Orthorhombic Cs4PF from first principles

The starting structure is that of Cs2S (Pnma), with S replaced by equal parts of P and F in one ordered arrangement.

How was it computed?
The geometry is from PBEsol (Quantum ESPRESSO, 80 Ry cutoff) under symmetry constraints.

Computing times, on virtual CPUs of a shared server
Method | k-points | One run
PBEsol (Quantum ESPRESSO) | 6×4×3 | 4.9 min on 16 CPUs
One run is the wall time to compute the 12-atom cell from scratch, at fixed geometry with those k-points, plus any analysis of its bands, orbitals and charges, which differs between methods.

The relaxed crystal lies within 0.1 Å of the higher symmetry Pmmn. In a test of crystals so near a higher symmetry, about one in twenty had stopped over 1 meV per atom short of its minimum. The density of states is a broadened average over interpolated bands, and can be 20% or more from the value at the Fermi level itself. The orbitals' densities at the program's own Fermi level add up to more than the PBEsol density of states. Two such values in three are over 10% too low, and some by half. The formation energy's elemental references include orthorhombic P.

Where are the atoms?
Orthorhombic, Pmn21 (No. 31), with a = 5.658 Å, b = 8.656 Å, c = 10.703 Å
F 2a (0, 0.578, 0.5838)
P 2a (0, 0.000, 0.0836)
Cs 2a (0, 0.248, 0.5812), 2a (0, 0.850, 0.7637), 2a (0, 0.398, 0.0848), 2a (0, 0.847, 0.4029)

What does the calculation predict?
Formation energy (eV/atom): PBEsol gives −1.001
Volume per atom (Å³): PBEsol gives 43.68
Density of states within 0.4 eV of E_F (states/eV per atom): PBEsol gives 0.31

It has no band gap in PBEsol. Local-orbital WC in the program SIESTA disagrees on the density of states within 0.4 eV of E_F, giving 0.17 states/eV per atom. The machine-learned potential SevenNet-0 has no result, as it relaxes the crystal to another structure.